Relaxed structures: BaSr4

Films of BaSr4 were cut with (0001) or (10-11) faces. Each has the bulk's composition, and bare surfaces. Indices refer to the conventional cell of the ordered crystal (R-3m). On the cubic axes of the simpler crystal in which Sr and Ba aren't told apart, (0001) is of the type {111} and (10-11) is of the type {733}. The in-plane lattice was held at the bulk's, and all atoms relaxed.

BaSr4 (R-3m), relaxed in r2SCAN (VASP):
{"group": "R-3m", "cell": {"a": 4.355, "c": 53.335}, "sites": [["Ba", "3a", 0, 0, 0], ["Sr", "6c", 0, 0, 0.1994], ["Sr", "6c", 0, 0, 0.4019]]}

BaSr4 (R-3m), relaxed in rev-vdW-DF2 (CP2K):
{"group": "R-3m", "cell": {"a": 4.297, "c": 52.602}, "sites": [["Ba", "3a", 0, 0, 0], ["Sr", "6c", 0, 0, 0.1995], ["Sr", "6c", 0, 0, 0.4015]]}

The (0001) surface of BaSr4 (R-3m), 17.2 Å film, relaxed in r2SCAN (VASP):
5
Lattice="4.3547 0 0 -2.1774 3.7713 0 0 0 26.8386" pbc="T T F"
Sr 0 0 6.381
Sr 0 2.514 9.784
Ba 2.177 1.257 13.419
Sr 0 0 17.055
Sr 0 2.514 20.457

The (0001) surface of BaSr4 (R-3m), 17.2 Å film, relaxed in PBEsol (VASP):
5
Lattice="4.2223 0 0 -2.1112 3.6567 0 0 0 26.8386" pbc="T T F"
Sr 0 0 6.582
Sr 0 2.438 9.911
Ba 2.111 1.219 13.419
Sr 0 0 16.928
Sr 0 2.438 20.257

The (0001) surface of BaSr4 (R-3m), 17.2 Å film, relaxed in rev-vdW-DF2 (CP2K):
5
Lattice="4.2966 0 0 -2.1483 3.721 0 0 0 26.8386" pbc="T T F"
Sr 0 0 6.451
Sr 0 2.481 9.84
Ba 2.148 1.24 13.419
Sr 0 0 16.999
Sr 0 2.481 20.388

The (10-11) surface of BaSr4 (R-3m), 10.9 Å film, relaxed in r2SCAN (VASP):
15
Lattice="17.9571 -0.001 0 -0.5278 4.3226 0 0 0 23.2202" pbc="T T F"
Sr 13.469 3.838 6.43
Sr 6.711 0.819 7.238
Ba 17.351 2.119 7.688
Sr 9.903 3.403 8.645
Sr 3.185 0.389 9.474
Sr 13.622 1.663 10.016
Sr 6.353 2.969 10.855
Ba 16.902 4.257 11.61
Sr 10.021 1.224 12.365
Sr 2.752 2.53 13.204
Sr 13.19 3.804 13.746
Sr 6.471 0.79 14.575
Ba 16.98 2.073 15.533
Sr 9.663 3.373 15.983
Sr 2.905 0.355 16.791

The (10-11) surface of BaSr4 (R-3m), 10.9 Å film, relaxed in PBEsol (VASP):
15
Lattice="17.4208 0.0002 0 -0.5117 4.1912 0 0 0 23.2202" pbc="T T F"
Sr 13.117 3.728 6.575
Sr 6.525 0.797 7.324
Ba 16.869 2.06 7.835
Sr 9.638 3.304 8.73
Sr 3.089 0.377 9.516
Sr 13.243 1.617 10.083
Sr 6.165 2.88 10.866
Ba 16.397 4.129 11.61
Sr 9.721 1.187 12.355
Sr 2.643 2.45 13.138
Sr 12.796 3.689 13.704
Sr 6.248 0.763 14.49
Ba 16.438 2.007 15.386
Sr 9.361 3.27 15.896
Sr 2.769 0.338 16.645

The (10-11) surface of BaSr4 (R-3m), 10.9 Å film, relaxed in rev-vdW-DF2 (CP2K):
15
Lattice="17.7085 -0.0021 0 -0.5208 4.265 0 0 0 23.2202" pbc="T T F"
Sr 13.342 3.793 6.477
Sr 6.671 0.815 7.261
Ba 17.16 2.095 7.756
Sr 9.822 3.364 8.695
Sr 3.166 0.387 9.49
Sr 13.477 1.646 10.06
Sr 6.269 2.93 10.874
Ba 16.667 4.199 11.61
Sr 9.878 1.206 12.346
Sr 2.67 2.49 13.16
Sr 12.982 3.749 13.73
Sr 6.325 0.772 14.525
Ba 16.696 2.039 15.464
Sr 9.476 3.321 15.959
Sr 2.805 0.343 16.743
